Monoclinic Ca2In4Si3Ge from first principles

This crystal was built from CaIn2Ge2 (P-3m1) by replacing 75% of the Ge by Si in an ordered pattern.

How was it computed?
PBEsol: plane-wave DFT, gave the structure
PET-MAD-S 1.6: machine-learned potential, relaxed for itself
r2SCAN: meta-GGA DFT, relaxed for itself

Computing times, on virtual CPUs of a shared AMD EPYC server
Method | k-points | One run
PBEsol | 8×8×8 | 3.5 min on 1 CPU
r2SCAN | 8×8×8 | 2.2 min on 2 CPUs
PET-MAD-S 1.6 | n/a | under 1 s on 1 CPU
One run is the wall time to compute the 10-atom cell from scratch, at fixed geometry with those k-points, plus any analysis of its bands, orbitals and charges, which differs between methods.

The density of states is a broadened average over interpolated bands, and can be 20% or more from the value at the Fermi level itself.

Where are the atoms?
The crystal is monoclinic (Cm). Its primitive cell in extended XYZ format, in Å:
10
Lattice="-4.4002 0 0 0 7.5877 -0.0032 2.2001 -3.7909 -7.136" pbc="T T T"
Ca -2.2 -3.768 -7.13
Ca -2.2 3.77 -0.008
Si -2.2 6.326 -1.708
Si 0 2.528 -1.733
Si 0 -2.525 -5.402
Ge -2.2 1.265 -5.486
In -2.2 -1.278 -4.585
In 0 2.539 -4.595
In 0 5.07 -2.515
In -2.2 1.263 -2.532

What does the calculation predict?
Property | PBEsol | PET-MAD-S 1.6 | r2SCAN
Formation energy (eV/atom) | −0.191 | −0.241 | −0.248
Volume per atom (Å³) | 23.83 | 24.73 | 24.56
Bulk modulus (GPa) | 52 | 53 | n/a
Density of states within 0.4 eV of E_F (states/eV per atom) | 0.18 | n/a | 0.13
Shear modulus (GPa) | 28 | 30 | n/a
Debye temperature from elasticity (K) | 279 | 287 | n/a

It has no band gap in PBEsol.

What is known of its stability?
At 0 K, PBEsol finds no imaginary vibration at the zone centre.